Crystal record: LiAuCl2 (P4/mmm)

LiAuCl2 was modelled from LiAgCl2 (P4/mmm; itself made from AgCl by substitution) by replacing Ag by Au.

Method
Structure relaxed by PBEsol in the program VASP. Also run on that structure: the hybrid HSE06 (VASP) and r2SCAN (GPAW). Relaxed separately: the machine-learned potential PET-OMat-S.

Computing times, on virtual CPUs of a shared server
Method | k-points | One run
PBEsol (VASP) | 9×9×4 | not given
r2SCAN (GPAW) | 9×9×4 | 2.5 min on 2 CPUs
HSE06 (VASP) | 5×5×3 | not given
PET-OMat-S | n/a | under 1 s on 1 CPU
One run is the wall time to compute the 4-atom cell from scratch, at fixed geometry with those k-points, plus any analysis of its bands, orbitals and charges, which differs between methods.

A machine-learned potential finds that this structure, once disturbed, distorts and gains at least 419 meV per atom. The HSE06 k-mesh misses a band edge, which was reached by a step of 0.40 eV along the PBEsol bands.

Properties
Property | Method and value
Band gap (eV) | PBEsol gives 0.31, HSE06 gives 1.70, r2SCAN gives 0.88
Formation energy (eV/atom) | PBEsol gives −0.612, PET-OMat-S gives −0.715
Volume per atom (Å³) | PBEsol gives 17.58, PET-OMat-S gives 18.94
Harmonic-mean electron mass (m_e) | PBEsol gives 0.265
Harmonic-mean hole mass (m_e) | PBEsol gives 0.84
Highest TO phonon at Γ (cm⁻¹) | PBEsol gives 222, PET-OMat-S gives 206

In PBEsol the gap is indirect; the valence edge is mainly Cl p and Au d; the conduction edge is mainly Au s and Cl s.

Stability
At 0 K, PBEsol finds it unstable, with imaginary vibration at the zone centre (down to 132i cm⁻¹).

Structure
The crystal is tetragonal (P4/mmm). Its primitive cell in JSON:
{"lattice_angstrom": [[3.2246, 0.0, 0.0], [0.0, 3.2246, 0.0], [0.0, 0.0, 6.7622]], "species": ["Li", "Cl", "Cl", "Au"], "fractional": [[0.0, 0.0, 0.5], [0.5, 0.5, 0.2676], [0.5, 0.5, 0.7324], [0.0, 0.0, 0.0]]}